Triclinic YScAlIn3Te6 from first principles

YScAlIn3Te6 was built from YSc2In3Te6 (C2/m) by replacing 50% of the Sc by Al in an ordered pattern, then rearranging the Sc and In atoms into a pattern of space group P1.

How was it computed?
The geometry is from r2SCAN (VASP, 450 eV cutoff). Single-point runs followed with the hybrid HSE06 (VASP).

Computing times, on virtual CPUs of a shared Intel Xeon server
Method | k-points | One run
r2SCAN (VASP) | 5×3×3 | not given
r2SCAN (GPAW) | 5×3×3 | 78 min on 8 CPUs
HSE06 (VASP) | 3×2×2 | not given
One run is the wall time to compute the 24-atom cell from scratch, at fixed geometry with those k-points, plus any analysis of its bands, orbitals and charges, which differs between methods.

An atom moved by 0.9 Å as the cell relaxed, so its bonds may not be those that it was built with. Spin-orbit coupling is left out of the properties listed below, though the crystal holds Te.

What does the calculation predict?
Method | Band gap (eV) | Formation energy (eV/atom) | Volume per atom (Å³) | Harmonic-mean hole mass (m_e)
r2SCAN | 0.66 | −0.806 | 32.17 | 0.55
HSE06 | 0.93 | n/a | n/a | n/a

In r2SCAN the gap is indirect; the valence edge is mainly Te p and In s. PBEsol in the program GPAW disagrees on the band gap, giving 0.20 eV.

What is known of its stability?
At 0 K, the machine-learned potential PET-OMat-S finds no imaginary vibration in a supercell of 48 atoms. In r2SCAN another ordering, of space group C2, lies 6 meV/atom lower.

Where are the atoms?
Triclinic, P1 (No. 1), with a = 7.779 Å, b = 9.956 Å, c = 10.368 Å, α = 79.2°, β = 84.1°, γ = 78.9°
Al (0.483, 0.839, 0.1128), (0.101, 0.372, 0.6393)
Sc (0.500, 0.155, 0.8234), (0.732, 0.731, 0.7658)
In (0.993, 0.678, 0.3449), (0.181, 0.294, 0.2013), (0.755, 0.400, 0.1313), (0.231, 0.952, 0.5455), (0.777, 0.084, 0.3963), (0.249, 0.551, 0.9508)
Y (0.985, 0.976, 0.9784), (0.516, 0.520, 0.5395)
Te (0.116, 0.633, 0.6504), (0.607, 0.080, 0.0960), (0.377, 0.866, 0.8687), (0.888, 0.370, 0.4632), (0.825, 0.007, 0.7182), (0.428, 0.588, 0.2440), (0.621, 0.438, 0.8251), (0.157, 0.973, 0.2321), (0.618, 0.798, 0.5028), (0.120, 0.253, 0.8869), (0.836, 0.701, 0.0374), (0.404, 0.240, 0.5459)